Relaxed structures: Hf2ZrTaS8

Sheets with different numbers of layers were taken from layered Hf2ZrTaS8, stacked as in the bulk. Each sheet stands free in vacuum, and its atoms and in-plane lattice relaxed.

Hf2ZrTaS8 (C2/m), relaxed in rVV10:
{"group": "C2/m", "cell": {"a": 11.727, "b": 7.209, "c": 8.562, "beta": 133.17}, "sites": [["Hf", "4f", 0.25, 0.25, 0.5], ["S", "4i", 0.205, 0.5, 0.6643], ["S", "4i", 0.2116, 0, 0.6753], ["S", "8j", 0.0443, 0.2584, 0.836], ["Ta", "2b", 0, 0.5, 0], ["Zr", "2a", 0, 0, 0]]}

Hf2ZrTaS8 (C2/m), relaxed in r2SCAN+D3(BJ)-ATM:
{"group": "C2/m", "cell": {"a": 11.832, "b": 7.139, "c": 8.555, "beta": 133.71}, "sites": [["Hf", "4f", 0.25, 0.25, 0.5], ["S", "4i", 0.2074, 0.5, 0.6638], ["S", "4i", 0.2146, 0, 0.6755], ["S", "8j", 0.0414, 0.2589, 0.8358], ["Ta", "2b", 0, 0.5, 0], ["Zr", "2a", 0, 0, 0]]}

A sheet of Hf2ZrTaS8 (C2/m), 1 layer, relaxed in r2SCAN+D3(BJ):
12
Lattice="7.1491 0.0009 0 -3.5731 6.1896 0 0 0 15.9831" pbc="T T F"
S 1.803 1.041 6.516
S 5.345 1.095 6.531
S -0.046 4.1 6.538
S 3.621 4.081 6.531
Zr 0 0 7.992
Hf 3.575 0 7.992
Ta -1.787 3.095 7.992
Hf 1.788 3.095 7.992
S 3.622 2.091 9.445
S -0.045 2.11 9.453
S -1.769 5.095 9.453
S 1.773 5.149 9.467

A sheet of Hf2ZrTaS8 (C2/m), 1 layer, relaxed in rVV10:
12
Lattice="7.2179 0.0008 0 -3.6075 6.2493 0 0 0 15.9831" pbc="T T F"
S 1.819 1.05 6.499
S 5.398 1.103 6.512
S -0.045 4.14 6.518
S 3.655 4.123 6.512
Zr 0 0 7.992
Hf 3.609 0 7.992
Ta -1.804 3.125 7.992
Hf 1.805 3.125 7.992
S -0.044 2.127 9.471
S 3.655 2.11 9.465
S -1.788 5.147 9.471
S 1.792 5.2 9.484

A sheet of Hf2ZrTaS8 (C2/m), 1 layer, relaxed in r2SCAN+D3(BJ)-ATM:
12
Lattice="7.1506 0.0007 0 -3.574 6.1911 0 0 0 15.9831" pbc="T T F"
S 1.804 1.041 6.517
S 5.346 1.095 6.531
S -0.046 4.101 6.538
S 3.622 4.081 6.531
Zr 0 0 7.992
Hf 3.575 0 7.992
Ta -1.787 3.096 7.992
Hf 1.788 3.096 7.992
S 3.622 2.091 9.445
S -0.045 2.11 9.452
S -1.769 5.097 9.452
S 1.773 5.15 9.466

A sheet of Hf2ZrTaS8 (C2/m), 2 layers, relaxed in r2SCAN+D3(BJ):
24
Lattice="7.1405 0.0005 0 -3.5691 6.1827 0 0 0 21.8477" pbc="T T F"
S 1.801 1.04 6.498
S 5.337 1.096 6.516
S -0.049 4.093 6.523
S 3.618 4.074 6.516
Hf 1.784 3.092 7.974
Ta 5.355 3.091 7.989
Hf 0.001 6.182 7.974
Zr 3.569 6.182 7.973
S -0.045 2.106 9.439
S 3.614 2.086 9.434
S -1.768 5.091 9.439
S 1.77 5.143 9.449
S 1.737 1.003 12.414
S 5.397 0.984 12.409
S 0.013 4.129 12.399
S 3.551 4.181 12.409
Hf 1.782 3.09 13.874
Zr 5.354 3.091 13.875
Hf -0.002 6.18 13.874
Ta 3.568 6.181 13.859
S 0.015 1.994 15.332
S 3.551 2.05 15.35
S -1.835 5.198 15.332
S 1.831 5.179 15.325

A sheet of Hf2ZrTaS8 (C2/m), 2 layers, relaxed in rVV10:
24
Lattice="7.2137 0.0004 0 -3.6057 6.2462 0 0 0 21.8477" pbc="T T F"
S 1.818 1.049 6.484
S 5.393 1.105 6.501
S -0.049 4.136 6.507
S 3.654 4.118 6.501
Hf 1.803 3.124 7.976
Ta 5.41 3.123 7.995
Hf 0.001 6.245 7.976
Zr 3.605 6.245 7.972
S -0.044 2.123 9.462
S 3.649 2.107 9.459
S -1.789 5.147 9.462
S 1.791 5.197 9.468
S 1.757 1.014 12.389
S 5.45 0.998 12.386
S 0.01 4.17 12.379
S 3.59 4.22 12.386
Hf 1.8 3.122 13.871
Zr 5.409 3.123 13.875
Hf -0.002 6.243 13.871
Ta 3.604 6.244 13.852
S 0.013 2.016 15.347
S -1.853 5.249 15.347
S 1.849 5.231 15.34
S 3.589 2.072 15.364

A sheet of Hf2ZrTaS8 (C2/m), 2 layers, relaxed in r2SCAN+D3(BJ)-ATM:
24
Lattice="7.1453 0.0003 0 -3.5716 6.1871 0 0 0 21.8477" pbc="T T F"
S 1.802 1.04 6.483
S 5.34 1.096 6.501
S -0.048 4.097 6.508
S 3.62 4.076 6.501
Hf 1.786 3.094 7.958
Ta 5.359 3.093 7.972
Hf 0.001 6.186 7.958
Zr 3.572 6.186 7.957
S -0.045 2.107 9.423
S 3.617 2.088 9.417
S -1.769 5.094 9.423
S 1.771 5.147 9.432
S 1.739 1.004 12.43
S 5.4 0.984 12.425
S 0.013 4.132 12.416
S 3.553 4.184 12.425
Hf 1.783 3.092 13.889
Zr 5.357 3.093 13.89
Hf -0.002 6.184 13.889
Ta 3.57 6.185 13.876
S 0.015 1.995 15.347
S -1.836 5.202 15.347
S 1.832 5.182 15.34
S 3.553 2.051 15.364
